Relaxed structures: Y2Ir3Ga

One point defect at a time was put into Y2Ir3Ga: Y vacancy; Ir vacancy; Y-on-Ir antisite. The perfect cell has 36 atoms. Its lattice was held, and the atoms relaxed.

A neutral Y vacancy in Y2Ir3Ga (P63/mmc), 36-atom cell, relaxed in r2SCAN:
{"group": "R3", "cell": {"a": 9.58, "c": 24.223}, "sites": [["Ga", "9b", 0.0002, 0.6676, 0.1647], ["Ga", "9b", 0.0065, 0.6702, 0.3336], ["Ir", "9b", 0.0014, 0.837, 0.4156], ["Ir", "9b", 0.0014, 0.8412, 0.0845], ["Ir", "9b", 0.0145, 0.5064, 0.2482], ["Ir", "9b", 0.1608, 0.1581, 0.7497], ["Ir", "9b", 0.1633, 0.3356, 0.249], ["Ir", "9b", 0.1732, 0.3479, 0.9157], ["Y", "3a", 0, 0, 0.1886], ["Y", "3a", 0, 0, 0.3141], ["Y", "3a", 0, 0, 0.5189], ["Y", "3a", 0, 0, 0.646], ["Y", "3a", 0, 0, 0.8873], ["Y", "9b", 0.0003, 0.306, 0.0168], ["Y", "9b", 0.0005, 0.3242, 0.811]]}

A neutral Y vacancy in Y2Ir3Ga (P63/mmc), 36-atom cell, relaxed in PBEsol:
{"group": "R3", "cell": {"a": 9.495, "c": 24.174}, "sites": [["Ga", "9b", 0.0003, 0.6674, 0.1651], ["Ga", "9b", 0.0049, 0.6688, 0.3335], ["Ir", "9b", 0.0011, 0.8408, 0.0845], ["Ir", "9b", 0.0019, 0.8378, 0.4156], ["Ir", "9b", 0.0117, 0.504, 0.2483], ["Ir", "9b", 0.1614, 0.1584, 0.7501], ["Ir", "9b", 0.1633, 0.3351, 0.2492], ["Ir", "9b", 0.1707, 0.3448, 0.9158], ["Y", "3a", 0, 0, 0.1891], ["Y", "3a", 0, 0, 0.3136], ["Y", "3a", 0, 0, 0.5197], ["Y", "3a", 0, 0, 0.646], ["Y", "3a", 0, 0, 0.8811], ["Y", "9b", 0.0003, 0.3083, 0.0175], ["Y", "9b", 0.0007, 0.3268, 0.8108]]}

A neutral Ir vacancy in Y2Ir3Ga (P63/mmc), 36-atom cell, relaxed in r2SCAN:
{"group": "C2", "cell": {"a": 16.592, "b": 9.58, "c": 9.787, "beta": 124.41}, "sites": [["Ga", "4c", 0.0829, 0.4129, 0.2486], ["Ga", "4c", 0.0839, 0.9162, 0.7507], ["Ga", "4c", 0.2495, 0.4172, 0.7488], ["Ir", "2b", 0, 0.7449, 0.5], ["Ir", "4c", 0.0787, 0.8339, 0.0002], ["Ir", "4c", 0.0806, 0.502, 0.4945], ["Ir", "4c", 0.0826, 0.3312, 0.0003], ["Ir", "4c", 0.0842, 0.0001, 0.4992], ["Ir", "4c", 0.165, 0.0881, 0.0012], ["Ir", "4c", 0.168, 0.2444, 0.5036], ["Ir", "4c", 0.2479, 0.3334, 0.9994], ["Ir", "4c", 0.2496, 0.5, 0.4955], ["Y", "4c", 0.062, 0.2519, 0.6869], ["Y", "4c", 0.0642, 0.0832, 0.1927], ["Y", "4c", 0.103, 0.7498, 0.3093], ["Y", "4c", 0.1059, 0.5845, 0.8112], ["Y", "4c", 0.2286, 0.7514, 0.6851], ["Y", "4c", 0.2312, 0.584, 0.1876]]}

A neutral Ir vacancy in Y2Ir3Ga (P63/mmc), 36-atom cell, relaxed in PBEsol:
{"group": "C2", "cell": {"a": 16.446, "b": 9.495, "c": 9.746, "beta": 124.23}, "sites": [["Ga", "4c", 0.0823, 0.5815, 0.7467], ["Ga", "4c", 0.0838, 0.0828, 0.2504], ["Ga", "4c", 0.2493, 0.5839, 0.2485], ["Ir", "2a", 0, 0.9114, 0], ["Ir", "4c", 0.079, 0.9997, 0.5003], ["Ir", "4c", 0.0803, 0.6685, 0.9942], ["Ir", "4c", 0.0833, 0.4972, 0.5003], ["Ir", "4c", 0.0845, 0.1672, 0.9991], ["Ir", "4c", 0.1651, 0.2545, 0.5013], ["Ir", "4c", 0.1677, 0.4113, 0.0026], ["Ir", "4c", 0.2477, 0.4994, 0.4993], ["Ir", "4c", 0.2497, 0.667, 0.9954], ["Y", "4c", 0.0617, 0.4182, 0.1859], ["Y", "4c", 0.0637, 0.2501, 0.6911], ["Y", "4c", 0.1032, 0.9169, 0.8098], ["Y", "4c", 0.1061, 0.7511, 0.3122], ["Y", "4c", 0.2282, 0.9176, 0.1838], ["Y", "4c", 0.2309, 0.7507, 0.6868]]}

A neutral Y-on-Ir antisite in Y2Ir3Ga (P63/mmc), 36-atom cell, relaxed in r2SCAN:
{"group": "C2", "cell": {"a": 16.592, "b": 9.58, "c": 9.787, "beta": 124.41}, "sites": [["Ga", "4c", 0.0823, 0.9168, 0.7482], ["Ga", "4c", 0.0882, 0.4012, 0.2643], ["Ga", "4c", 0.2491, 0.4164, 0.7464], ["Ir", "2b", 0, 0.746, 0.5], ["Ir", "4c", 0.0827, 0.5035, 0.5007], ["Ir", "4c", 0.0841, 0.331, 0.998], ["Ir", "4c", 0.0845, 0.8314, 0.9995], ["Ir", "4c", 0.0846, 0.001, 0.5016], ["Ir", "4c", 0.1678, 0.2417, 0.5049], ["Ir", "4c", 0.1682, 0.087, 0.0006], ["Ir", "4c", 0.2477, 0.3339, 0.9995], ["Ir", "4c", 0.2489, 0.0027, 0.5008], ["Y", "2a", 0, 0.5861, 0], ["Y", "4c", 0.0607, 0.2525, 0.6857], ["Y", "4c", 0.0632, 0.0823, 0.1887], ["Y", "4c", 0.1088, 0.5849, 0.8048], ["Y", "4c", 0.1088, 0.7625, 0.326], ["Y", "4c", 0.2312, 0.7511, 0.6902], ["Y", "4c", 0.2378, 0.5842, 0.1916]]}

A neutral Y-on-Ir antisite in Y2Ir3Ga (P63/mmc), 36-atom cell, relaxed in PBEsol:
{"group": "C2", "cell": {"a": 16.446, "b": 9.495, "c": 9.746, "beta": 124.23}, "sites": [["Ga", "4c", 0.0825, 0.0832, 0.2482], ["Ga", "4c", 0.0877, 0.5685, 0.7629], ["Ga", "4c", 0.2492, 0.583, 0.247], ["Ir", "2a", 0, 0.9121, 0], ["Ir", "4c", 0.0824, 0.6699, 0.0007], ["Ir", "4c", 0.0838, 0.9997, 0.4995], ["Ir", "4c", 0.0845, 0.4977, 0.4983], ["Ir", "4c", 0.0848, 0.1676, 0.0013], ["Ir", "4c", 0.1679, 0.4085, 0.005], ["Ir", "4c", 0.168, 0.2539, 0.5006], ["Ir", "4c", 0.2477, 0.5, 0.4996], ["Ir", "4c", 0.2487, 0.1691, 0.0006], ["Y", "2b", 0, 0.7534, 0.5], ["Y", "4c", 0.0605, 0.4186, 0.1847], ["Y", "4c", 0.0629, 0.2495, 0.688], ["Y", "4c", 0.1088, 0.9282, 0.8259], ["Y", "4c", 0.1089, 0.7514, 0.306], ["Y", "4c", 0.2306, 0.9174, 0.1886], ["Y", "4c", 0.2373, 0.7508, 0.6909]]}
